Relaxed structures: Mn3Ni3AsP2

In Mn3Ni3AsP2, every Ni atom was replaced by Co, Ru or Pd. Each began in the structure of Mn3Ni3AsP2, and the atoms and the lattice relaxed within its symmetry.

Mn3Ru3AsP2 (P-6), held on the lattice of Mn3Ni3AsP2, spin-polarized, relaxed in PBEsol (VASP):
{"group": "P-6", "cell": {"a": 5.882, "c": 3.424}, "sites": [["As", "1b", 0, 0, 0.5], ["Mn", "3j", 0.0795, 0.7285, 0], ["P", "1d", "1/3", "2/3", 0.5], ["P", "1e", "2/3", "1/3", 0], ["Ru", "3k", 0.4153, 0.0735, 0.5]]}
